Relaxed structures: Ag4Si

Films of Ag4Si were cut with (001) or (110) faces. Each has the bulk's composition, and bare surfaces. The in-plane lattice was held at the bulk's, and all atoms relaxed.

The (001) surface of Ag4Si (P-421c), 8.6 Å film, relaxed in PBEsol:
15
Lattice="5.4137 0 0 0 5.4137 0 0 0 20.5124" pbc="T T F"
Ag 1.291 2.092 6.743
Ag 4.123 3.322 6.743
Si 0 0 7.127
Ag 3.486 1.165 8.311
Ag 1.928 4.249 8.311
Ag 0.741 1.366 9.363
Ag 4.673 4.048 9.363
Si 2.707 2.707 10.256
Ag 4.048 0.741 11.149
Ag 1.366 4.673 11.149
Ag 1.165 1.928 12.201
Ag 4.249 3.486 12.201
Si 0 0 13.385
Ag 3.322 1.291 13.769
Ag 2.092 4.123 13.769

The (110) surface of Ag4Si (P-421c), 7.7 Å film, relaxed in PBEsol:
20
Lattice="5.7075 0 0 0 7.6561 0 0 0 19.8857" pbc="T T F"
Ag 0.686 0.239 6.942
Ag 3.54 3.589 6.942
Si 3.316 0.125 7.386
Si 0.463 3.703 7.386
Ag 1.984 5.664 7.92
Ag 4.837 5.82 7.92
Ag 4.843 1.815 8.568
Ag 1.989 2.013 8.568
Ag 3.44 4.172 9.899
Ag 0.586 7.312 9.899
Ag 0.586 4.172 9.987
Ag 3.44 7.312 9.987
Ag 1.989 1.815 11.318
Ag 4.843 2.013 11.318
Ag 4.837 5.664 11.966
Ag 1.984 5.82 11.966
Si 0.463 0.125 12.499
Si 3.316 3.703 12.499
Ag 3.54 0.239 12.944
Ag 0.686 3.589 12.944
